Relaxed structures: In2AlPAs2

One point defect at a time was put into In2AlPAs2: P vacancy; In vacancy; As-on-In antisite. The perfect cell has 30 atoms. Its lattice was held, and the atoms relaxed.

In2AlPAs2 (Cm), relaxed in r2SCAN (VASP):
{"group": "Cm", "cell": {"a": 7.203, "b": 12.516, "c": 4.15, "beta": 125.18}, "sites": [["Al", "2a", 0.2405, 0, 0.7404], ["As", "4b", 0.485, 0.1583, 0.985], ["In", "4b", 0.256, 0.3395, 0.756], ["P", "2a", 0.0275, 0, 0.0275]]}

A neutral P vacancy in In2AlPAs2 (Cm), 30-atom cell, relaxed in r2SCAN (VASP):
29
Lattice="6.2247 6.2578 2.9439 6.2247 -6.2578 2.9439 8.2996 0 -5.8879" pbc="T T T"
Al 10.773 0 -4.332
As 10.342 -2.012 -3.078
As 10.342 2.012 -3.078
In 16.612 -2.002 -1.562
In 16.612 2.002 -1.562
In 12.483 -1.971 -1.51
In 12.483 1.971 -1.51
In 8.281 -2.028 -1.411
In 8.281 2.028 -1.411
As 8.207 -4.293 -0.05
As 12.463 -4.245 -0.141
As 12.463 4.245 -0.141
As 8.207 4.293 -0.05
P 4.268 0 0.053
P 8.326 0 0.143
P 12.418 0 0.126
P 16.47 0 0.069
Al 6.28 0 1.403
Al 10.373 0 1.428
Al 14.466 0 1.422
In 10.346 -4.17 1.466
In 10.346 4.17 1.466
Al 18.259 0 1.56
In 6.234 -4.628 1.821
In 6.234 4.628 1.821
As 6.226 -2.045 2.765
As 6.226 2.045 2.765
As 10.495 -1.955 2.895
As 10.495 1.955 2.895

A neutral P vacancy in In2AlPAs2 (Cm), 30-atom cell, relaxed in PBEsol (GPAW):
29
Lattice="6.2133 6.2354 2.9305 6.2133 -6.2354 2.9305 8.2844 0 -5.861" pbc="T T T"
Al 10.69 0 -4.353
As 10.315 -2.018 -3.057
As 10.315 2.018 -3.057
In 16.582 -1.991 -1.556
In 16.582 1.991 -1.556
In 12.456 -1.956 -1.504
In 12.456 1.956 -1.504
In 8.256 -2.027 -1.402
In 8.256 2.027 -1.402
As 12.444 -4.224 -0.148
As 12.444 4.224 -0.148
As 8.17 -4.273 -0.017
P 4.249 0 0.041
As 8.17 4.273 -0.017
P 8.311 0 0.137
P 12.403 0 0.127
P 16.455 0 0.06
In 10.335 -4.165 1.448
Al 6.26 0 1.388
Al 10.357 0 1.427
Al 14.454 0 1.426
In 10.335 4.165 1.448
Al 18.335 0 1.461
In 6.207 -4.619 1.848
In 6.207 4.619 1.848
As 6.212 -2.05 2.754
As 6.212 2.05 2.754
As 10.492 -1.961 2.896
As 10.492 1.961 2.896

A neutral In vacancy in In2AlPAs2 (Cm), 30-atom cell, spin-polarized, relaxed in r2SCAN (VASP):
29
Lattice="6.2247 6.2578 2.9439 6.2247 -6.2578 2.9439 8.2996 0 -5.8879" pbc="T T T"
P 8.287 0.106 -5.636
Al 10.397 -0.024 -4.454
As 10.378 -2.029 -3.037
As 10.366 1.987 -3.02
In 8.264 -2.012 -1.454
In 12.494 -2.041 -1.45
In 16.773 -2.029 -1.473
In 12.534 2.005 -1.52
In 16.501 1.969 -1.497
In 8.291 2.077 -1.373
As 8.326 -4.285 -0.091
As 12.475 -4.309 -0.094
As 12.345 4.229 -0.075
As 7.945 4.277 0.043
P 12.471 0 0.117
P 4.151 -0.009 0.154
P 8.323 -0.015 0.158
P 16.566 -0.043 0.154
Al 14.492 -0.064 1.438
Al 10.417 -0.031 1.415
Al 18.624 -0.045 1.419
Al 6.241 0.055 1.426
In 6.229 -4.248 1.482
In 10.404 -4.201 1.548
In 10.185 4.235 1.494
As 6.227 2.166 2.688
As 6.315 -1.964 2.856
As 10.713 -1.976 2.944
As 10.351 1.966 2.856

A neutral In vacancy in In2AlPAs2 (Cm), 30-atom cell, spin-polarized, relaxed in PBEsol (GPAW) (doubtful):
29
Lattice="6.2133 6.2354 2.9305 6.2133 -6.2354 2.9305 8.2844 0 -5.861" pbc="T T T"
Al 10.283 -0.012 -4.474
As 10.355 -2.012 -3.014
As 10.358 1.997 -3
P 14.474 6.116 -2.839
In 12.494 -2.029 -1.451
In 16.804 -2.012 -1.462
In 12.523 2.022 -1.516
In 16.45 1.965 -1.476
In 8.228 -2.006 -1.446
In 8.276 2.084 -1.365
As 8.299 -4.258 -0.061
As 12.461 -4.29 -0.096
As 12.282 4.227 -0.06
P 12.461 0.019 0.092
As 7.803 4.249 0.092
P 4.113 0.018 0.162
P 8.315 -0.004 0.153
P 16.542 -0.038 0.162
Al 14.453 -0.069 1.445
Al 10.415 -0.042 1.411
Al 18.651 -0.044 1.363
Al 6.223 0.076 1.42
In 6.211 -4.299 1.541
In 10.397 -4.162 1.543
In 10.115 4.229 1.52
As 6.226 2.242 2.643
As 6.348 -1.964 2.842
As 10.33 1.963 2.866
As 10.844 -1.965 2.969

A neutral As-on-In antisite in In2AlPAs2 (Cm), 30-atom cell, relaxed in r2SCAN (VASP):
30
Lattice="6.2247 6.2578 2.9439 6.2247 -6.2578 2.9439 8.2996 0 -5.8879" pbc="T T T"
P 8.293 0.039 -5.714
Al 10.365 0.003 -4.477
As 10.371 -1.981 -3.039
As 10.372 1.979 -3.03
In 12.462 -2.003 -1.452
In 8.291 -2.011 -1.443
In 16.628 -2.007 -1.42
In 8.29 1.989 -1.439
In 12.448 2.017 -1.443
In 16.592 2.004 -1.439
As 8.306 -4.272 -0.083
As 12.453 -4.273 -0.101
As 8.248 4.271 -0.092
As 12.42 4.28 -0.081
P 4.145 -0.003 0.166
P 8.312 -0.011 0.17
P 12.451 0.004 0.151
P 16.595 0 0.173
Al 6.229 -0.014 1.41
Al 10.394 0.006 1.415
Al 14.511 0.011 1.413
Al 18.675 0.001 1.414
In 10.394 -4.262 1.504
In 6.228 -4.242 1.508
In 10.337 4.246 1.515
As 6.227 4.253 1.512
As 6.221 1.959 2.843
As 6.255 -1.977 2.859
As 10.426 -1.985 2.867
As 10.372 1.979 2.86

A neutral As-on-In antisite in In2AlPAs2 (Cm), 30-atom cell, relaxed in PBEsol (GPAW):
30
Lattice="6.2133 6.2354 2.9305 6.2133 -6.2354 2.9305 8.2844 0 -5.861" pbc="T T T"
P 8.276 0.018 -5.706
Al 10.347 -0.002 -4.463
As 10.351 -1.982 -3.016
As 10.348 1.976 -3.014
In 8.274 -2.002 -1.434
In 12.441 -1.994 -1.446
In 16.596 -2 -1.412
In 8.274 1.981 -1.43
In 12.42 2.01 -1.437
In 16.561 1.998 -1.43
As 12.433 -4.252 -0.101
As 8.295 -4.248 -0.074
As 8.234 4.25 -0.085
As 12.394 4.255 -0.073
P 12.429 0.004 0.142
P 4.139 -0.002 0.158
P 8.299 -0.01 0.165
P 16.561 0.002 0.163
Al 6.219 -0.01 1.398
Al 10.377 0.006 1.405
Al 14.485 0.013 1.402
Al 18.637 -0.004 1.402
In 6.217 -4.229 1.5
In 10.38 -4.246 1.499
As 6.217 4.24 1.511
In 10.316 4.232 1.51
As 6.208 1.973 2.833
As 6.245 -1.976 2.85
As 10.408 -1.984 2.864
As 10.351 1.98 2.854
